Relaxed structures: TaNbV2O10

In TaNbV2O10, every V atom was replaced by P, As or Sb. Each began in the structure of TaNbV2O10, and the atoms and the lattice relaxed within its symmetry.

TaNbAs2O10 (Pm), held on the lattice of TaNbV2O10, relaxed in PBE (VASP):
{"group": "Pm", "cell": {"a": 4.023, "b": 3.733, "c": 12.453, "beta": 90.23}, "sites": [["As", "1a", 0.8867, 0, 0.1565], ["As", "1b", 0.1123, 0.5, 0.3428], ["Nb", "1b", 0.0606, 0.5, 0.6342], ["O", "1a", 0.4757, 0, 0.1508], ["O", "1a", 0.493, 0, 0.8625], ["O", "1a", 0.9944, 0, 0.3106], ["O", "1a", 0.9949, 0, 0.6833], ["O", "1a", 0.9982, 0, 0.0188], ["O", "1b", 0.0008, 0.5, 0.4815], ["O", "1b", 0.004, 0.5, 0.8171], ["O", "1b", 0.0048, 0.5, 0.1891], ["O", "1b", 0.5029, 0.5, 0.6372], ["O", "1b", 0.5232, 0.5, 0.3507], ["Ta", "1a", 0.9486, 0, 0.8648]]}
